Relaxed structures: Pu3Al

One point defect at a time was put into Pu3Al: Al vacancy; Pu vacancy (4-fold site). The perfect cell has 32 atoms. In each cell the atoms and the lattice relaxed.

Pu3Al (P4mm), spin-polarized, relaxed in PBEsol:
{"group": "P4mm", "cell": {"a": 4.561, "c": 3.757}, "sites": [["Al", "1a", 0, 0, 0.9603], ["Pu", "1b", 0.5, 0.5, 0.1523], ["Pu", "2c", 0, 0.5, 0.4437]]}

A neutral Pu vacancy (4-fold site) in Pu3Al (P4mm), 32-atom cell, spin-polarized, relaxed in PBEsol:
{"group": "I4mm", "cell": {"a": 8.996, "c": 15.404}, "sites": [["Al", "8c", 0.242, 0.242, 0.76], ["Al", "8c", 0.2485, 0.2485, 0.0102], ["Pu", "2a", 0, 0, 0.4717], ["Pu", "2a", 0, 0, 0.7068], ["Pu", "2a", 0, 0, 0.9602], ["Pu", "4b", 0, 0.5, 0.2111], ["Pu", "4b", 0, 0.5, 0.4625], ["Pu", "8d", 0, 0.2353, 0.1429], ["Pu", "8d", 0, 0.2451, 0.3867], ["Pu", "8d", 0, 0.2516, 0.8893], ["Pu", "8d", 0, 0.2532, 0.6364]]}
